Relaxed structures: Ni2CuSn

In Ni2CuSn, every Cu atom was replaced by Co, Pd, In or Au. Each began in the structure of Ni2CuSn, and the atoms and the lattice relaxed within its symmetry.

Ni2CuSn (Fm-3m), unstable to distortion according to a learned potential, relaxed in rSCAN (VASP):
{"group": "Fm-3m", "cell": {"a": 5.914}, "sites": [["Cu", "4a", 0, 0, 0], ["Ni", "8c", 0.25, 0.25, 0.25], ["Sn", "4b", 0, 0, 0.5]]}

Ni2CoSn (Fm-3m), spin-polarized, unstable to distortion according to a learned potential, relaxed in rSCAN (VASP):
{"group": "Fm-3m", "cell": {"a": 5.889}, "sites": [["Co", "4a", 0, 0, 0], ["Ni", "8c", 0.25, 0.25, 0.25], ["Sn", "4b", 0, 0, 0.5]]}

Ni2CoSn (Fm-3m), spin-polarized, unstable to distortion according to a learned potential, relaxed in optB88-vdW (SIESTA):
{"group": "Fm-3m", "cell": {"a": 5.979}, "sites": [["Co", "4a", 0, 0, 0], ["Ni", "8c", 0.25, 0.25, 0.25], ["Sn", "4b", 0, 0, 0.5]]}

Ni2PdSn (Fm-3m), unstable to distortion according to a learned potential, relaxed in rSCAN (VASP):
{"group": "Fm-3m", "cell": {"a": 6.032}, "sites": [["Ni", "8c", 0.25, 0.25, 0.25], ["Pd", "4a", 0, 0, 0], ["Sn", "4b", 0, 0, 0.5]]}

Ni2PdSn (Fm-3m), unstable to distortion according to a learned potential, relaxed in optB88-vdW (SIESTA):
{"group": "Fm-3m", "cell": {"a": 6.125}, "sites": [["Ni", "8c", 0.25, 0.25, 0.25], ["Pd", "4a", 0, 0, 0], ["Sn", "4b", 0, 0, 0.5]]}

Ni2InSn (Fm-3m), relaxed in PBEsol (GPAW):
{"group": "Fm-3m", "cell": {"a": 6.227}, "sites": [["In", "4a", 0, 0, 0], ["Ni", "8c", 0.25, 0.25, 0.25], ["Sn", "4b", 0, 0, 0.5]]}

Ni2InSn (Fm-3m), relaxed in rSCAN (VASP):
{"group": "Fm-3m", "cell": {"a": 6.259}, "sites": [["In", "4a", 0, 0, 0], ["Ni", "8c", 0.25, 0.25, 0.25], ["Sn", "4b", 0, 0, 0.5]]}

Ni2InSn (Fm-3m), relaxed in optB88-vdW (SIESTA):
{"group": "Fm-3m", "cell": {"a": 6.358}, "sites": [["In", "4a", 0, 0, 0], ["Ni", "8c", 0.25, 0.25, 0.25], ["Sn", "4b", 0, 0, 0.5]]}

Ni2AuSn (Fm-3m), relaxed in rSCAN (VASP):
{"group": "Fm-3m", "cell": {"a": 6.131}, "sites": [["Au", "4a", 0, 0, 0], ["Ni", "8c", 0.25, 0.25, 0.25], ["Sn", "4b", 0, 0, 0.5]]}

Ni2AuSn (Fm-3m), relaxed in optB88-vdW (SIESTA):
{"group": "Fm-3m", "cell": {"a": 6.22}, "sites": [["Au", "4a", 0, 0, 0], ["Ni", "8c", 0.25, 0.25, 0.25], ["Sn", "4b", 0, 0, 0.5]]}

Ni2PdSn (Fm-3m), held on the lattice of Ni2CuSn, spin-polarized, relaxed in rSCAN (VASP):
{"group": "Fm-3m", "cell": {"a": 5.914}, "sites": [["Ni", "8c", 0.25, 0.25, 0.25], ["Pd", "4a", 0, 0, 0], ["Sn", "4b", 0, 0, 0.5]]}

Ni2PdSn (Fm-3m), held on the lattice of Ni2CuSn, spin-polarized, relaxed in optB88-vdW (SIESTA):
{"group": "Fm-3m", "cell": {"a": 6.014}, "sites": [["Ni", "8c", 0.25, 0.25, 0.25], ["Pd", "4a", 0, 0, 0], ["Sn", "4b", 0, 0, 0.5]]}
